Tetragonal MnCo4In5 from first principles

This crystal was derived from MnCo4Ga5 (P4/mmm) by replacing Ga by In.

How was it computed?
Structure relaxed by PBEsol in the program VASP. Relaxed separately: the machine-learned potential PET-OMat-S.

Computing times, on virtual CPUs of a shared AMD EPYC server
Method | k-points | One run
PBEsol (VASP) | 10×10×2 | not given
r2SCAN (GPAW) | 10×10×2 | 9.4 min on 8 CPUs
PET-OMat-S | n/a | under 1 s on 1 CPU
PBEsol+DMFT (w2dynamics) | 12×12×2 | not given
One run is the wall time to compute the 10-atom cell from scratch, at fixed geometry with those k-points, plus any analysis of its bands, orbitals and charges, which differs between methods. DMFT's k-points and times are for primitive cells, which can have fewer atoms, and one run covers its bands and all the iterations of its loop.

The formation energy's elemental references include antiferromagnetic fcc Mn. The anisotropy is the energy with the spins across an axis, as a mean over such directions, less that with them along it. Here that axis is the crystal's main axis of symmetry. It is the spin-orbit part alone, with no dipolar or shape energy, for a perfectly ordered crystal at 0 K, from the magnetic force theorem on a finer k-mesh than the one listed (in the first method, 21×21×4). In tests on 17 metals, PBEsol gave the measured sign for 16, but came within a factor of two for only 10. The spins were started parallel, and another order may lie lower.

Where are the atoms?
The crystal is tetragonal (P4/mmm). Its primitive cell in JSON:
{"lattice_angstrom": [[3.0515, 0.0, 0.0], [0.0, 3.0515, 0.0], [0.0, 0.0, 16.0623]], "species": ["Mn", "Co", "Co", "Co", "Co", "In", "In", "In", "In", "In"], "fractional": [[0.0, 0.0, 0.0], [0.0, 0.0, 0.2103], [0.0, 0.0, 0.7897], [0.0, 0.0, 0.4038], [0.0, 0.0, 0.5962], [0.5, 0.5, 0.5], [0.5, 0.5, 0.1113], [0.5, 0.5, 0.8887], [0.5, 0.5, 0.3061], [0.5, 0.5, 0.6939]]}

What does the calculation predict?
Method | Formation energy (eV/atom) | Spin moment per atom (μB) | Volume per atom (Å³) | Magnetocrystalline anisotropy (positive for an easy axis), in meV/atom
PBEsol | 0.115 | 0.25 | 14.96 | 0.061
PET-OMat-S | 0.148 | n/a | 15.72 | n/a

It has no band gap in PBEsol, and the states at the Fermi level are mainly Co d. r2SCAN in the program GPAW disagrees on the spin moment per atom, giving 0.64 μB. Dynamical mean-field theory (PBEsol+DMFT in w2dynamics; U = 7.3 eV and J = 0.88 eV on Co d; U = 6 eV and J = 0.76 eV on Mn d) describes the paramagnet at 600 K. Such results depend on U and J. The paramagnet is a bad metal, in which d electrons of Mn scatter too strongly to form quasiparticles, so it has no mass enhancement. It has unscreened d moments of up to 3.1 μB.

What is known of its stability?
At 0 K, PET-OMat-S finds no imaginary vibration in a supercell of 40 atoms. In PBEsol it is unstable against its elements.